Monoclinic Sc2Al3Si2 from first principles

This crystal was modelled from Sc2Al3Ge2 (C2/m) by replacing Ge by Si.

How was it computed?
Structure relaxed by r2SCAN in a DFT program. Relaxed separately: the machine-learned potential SevenNet-0.

Computing times, on virtual CPUs of a shared Intel Xeon server
Method | k-points | One run
r2SCAN | 10×10×6 | 3.6 min on 2 CPUs
r2SCAN+SOC | 10×10×6 | 5.6 min on 2 CPUs
HSE06 | 8×8×5 | 79 s on 4 CPUs
SevenNet-0 | n/a | under 1 s on 1 CPU
One run is the wall time to compute the 7-atom cell from scratch, at fixed geometry with those k-points, plus any analysis of its bands, orbitals and charges, which differs between methods.

The density of states is a broadened average over interpolated bands, and can be 20% or more from the value at the Fermi level itself.

Where are the atoms?
The crystal is monoclinic (C2/m). Its primitive cell in POSCAR format:
Sc2Al3Si2
1.0
4.8181 -1.9544 -0.051
4.8181 1.9544 -0.051
-0.9446 0 6.2979
Al Sc Si
3 2 2
Direct
0 0 0
0.3043 0.3043 0.1351
0.6957 0.6957 0.8649
0.3835 0.3835 0.6791
0.6165 0.6165 0.3209
0.0969 0.0969 0.6349
0.9031 0.9031 0.3651

What does the calculation predict?
Formation energy (eV/atom): r2SCAN gives −0.550, SevenNet-0 gives −0.500
Volume per atom (Å³): r2SCAN gives 16.92, SevenNet-0 gives 17.34
Bulk modulus (GPa): r2SCAN gives 102, SevenNet-0 gives 87
Density of states within 0.4 eV of E_F (states/eV per atom): r2SCAN gives 0.29
Shear modulus (GPa): r2SCAN gives 78, SevenNet-0 gives 28
Debye temperature from elasticity (K): r2SCAN gives 633, SevenNet-0 gives 391

It has no band gap in r2SCAN, and the states at the Fermi level are mainly Sc d and Al p. It has none in HSE06 either.

What is known of its stability?
At 0 K, PBEsol in a DFT program finds no imaginary vibration at the zone centre.